Relaxed structures from a DFT study of Sr on Pb's site in PbZrO3 (Pbam)

They can include metastable forms and reference structures, such as a clean host or a free molecule. Learned potentials proposed many of the starting structures, and made any amorphous part.

A periodic cell (O48Pb15SrZr16, charge +2), relaxed in DD-RSH-CAM:
80
Lattice="-5.9157 0 8.2202 5.9157 0 8.2202 0 11.8259 0" pbc="T T T"
O 0.172 2.877 1.809
O -0.228 9.023 1.863
Zr 1.418 4.471 2.057
Zr -1.355 7.338 2.092
O 0.178 6.055 2.162
O -0.023 0.085 2.463
Pb 1.879 7.484 3.942
Pb -1.135 10.369 4.012
Sr 1.353 1.516 4.134
O -1.441 2.356 4.076
O 1.699 4.049 4.091
O -1.667 7.77 4.092
O 1.292 10.052 4.097
Pb -2.024 4.421 4.476
O -0.397 5.537 5.631
O -0.093 0.024 5.73
O -3.045 5.909 5.751
O 2.828 5.969 5.875
O -3.03 0.125 5.954
O 2.796 0.134 5.97
Zr 1.36 4.465 6.123
Zr -1.478 7.415 6.1
Zr 1.513 10.383 6.128
Zr 4.345 1.417 6.173
Zr -1.485 1.459 6.18
Zr -4.364 10.422 6.165
O 3.13 3.112 6.337
O -2.655 3.255 6.283
O -3.131 8.747 6.307
O 0.281 2.756 6.359
O 2.812 8.841 6.367
O -0.151 8.913 6.365
O 4.705 1.28 8.227
O -1.284 1.359 8.187
Pb 4.036 4.311 8.176
O -4.161 4.612 8.204
O 1.693 4.731 8.201
O -1.718 7.214 8.193
Pb 1.796 7.597 8.194
Pb 4.783 10.172 8.162
O 1.204 10.533 8.215
O -4.708 10.576 8.22
Pb -4.792 1.64 8.258
Pb 1.198 1.643 8.251
Pb -1.817 4.277 8.301
O 4.095 7.18 8.275
Pb -4.084 7.561 8.294
Pb -1.11 10.13 8.264
O 2.991 2.967 9.837
O 0.144 2.888 10.096
O -2.798 3.067 10.093
O -3.182 8.76 10.123
O -0.225 9.022 10.114
O 2.672 8.648 10.152
Zr -1.536 1.444 10.281
Zr 4.376 1.534 10.271
Zr 1.446 4.389 10.293
Zr -1.333 7.291 10.272
Zr -4.395 10.436 10.285
Zr 1.571 10.438 10.273
O 0.19 5.996 10.396
O 3.005 0.001 10.468
O -3.038 0.084 10.49
O -2.882 5.893 10.531
O -0.024 11.811 10.534
O 3.319 5.551 10.926
Pb -1.1 10.261 12.244
O -1.427 1.794 12.338
Pb 1.803 7.589 12.276
O -1.624 7.681 12.318
O 1.293 10.046 12.327
O 1.665 4.027 12.371
Pb -1.877 4.343 12.384
Pb 1.131 1.525 12.48
O -0.053 11.799 14.085
O -0.119 5.875 14.309
Zr 1.29 4.509 14.433
Zr -1.476 7.375 14.381
O 0.21 2.788 14.531
O -0.174 8.958 14.605
